Orthorhombic TiCu2Ir from first principles

TiCu2Ir was modelled from TiCu2Al (Pmm2; itself made from Al by substitution) by replacing Al by Ir.

Method
The geometry is from r2SCAN (our DFT code, 500 eV cutoff) under symmetry constraints. Values from PBEsol (our DFT code) follow a separate relaxation.

Computing times, on virtual CPUs of a shared Intel Xeon server
Method | k-points | One run
r2SCAN (our DFT code) | 13×13×6 | 3 min on 1 CPU
PBEsol (our DFT code) | 13×13×6 | 88 s on 1 CPU
MS2 (VASP) | 13×13×6 | not given
TM (VASP) | 13×13×6 | not given
HSE06 (our DFT code) | 11×11×5 | 2 min on 4 CPUs
One run is the wall time to compute the 4-atom cell from scratch, at fixed geometry with those k-points, plus any analysis of its bands, orbitals and charges, which differs between methods.

The cell's proportions changed by 46% as it relaxed. The plasma energy is the unscreened one, from the bands' slopes on the Fermi surface, which was sampled on a fine grid of its own, and not on the k-mesh. It is not the plasmon's energy, which is shifted by transitions between bands. Among metals that have been measured, Drude fits to optical data mostly come within 10% of such values for simple and noble metals. They are up to about 40% lower for transition metals and their compounds, and lower still for strongly correlated ones. The mean over directions is a root mean square. Spin-orbit coupling can matter with Ir: in tests on metals with 5d elements, it lowered the plasma energy by 5% typically and 17% at most. The resistivity is only the part that phonons cause in a perfect, ordered crystal, by the Boltzmann equation with harmonic phonons and no thermal expansion. In tests, half of 74 compounds measured 1.1 to 2 times r2SCAN's value, or 1.2 to 2.1 times PBEsol's, in part from their defects. A quarter measured more, carbides often several times as much, and a few about a third less than was computed. Spin-orbit coupling is left out, and can matter with Ir: in tests with Ta, W, Re, Ir and Pt, leaving it out put the resistivity 4 to 36% low. The mean over directions is the inverse of the mean conductivity, and is near a polycrystal's value.

Structure
The crystal is orthorhombic (Pmm2). Its primitive cell in JSON:
{"lattice_angstrom": [[2.8665, 0.0, 0.0], [0.0, 3.4988, 0.0], [0.0, 0.0, 5.3492]], "species": ["Ir", "Ti", "Cu", "Cu"], "fractional": [[0.5, 0.5, 0.7427], [0.0, 0.0, 0.5089], [0.0, 0.0, 0.0196], [0.5, 0.5, 0.2288]]}

Properties
Method | Formation energy (eV/atom) | Volume per atom (Å³) | Resistivity from phonons at 300 K (mean over directions), in μΩ cm | Drude plasma energy (mean over directions), in eV
r2SCAN | −0.346 | 13.41 | 28.5 | 3.98
PBEsol | −0.309 | 13.19 | 26.4 | 3.97

It has no band gap in r2SCAN. It has none in HSE06 either.

Stability
At 0 K, r2SCAN finds no imaginary vibration in a supercell of 160 atoms.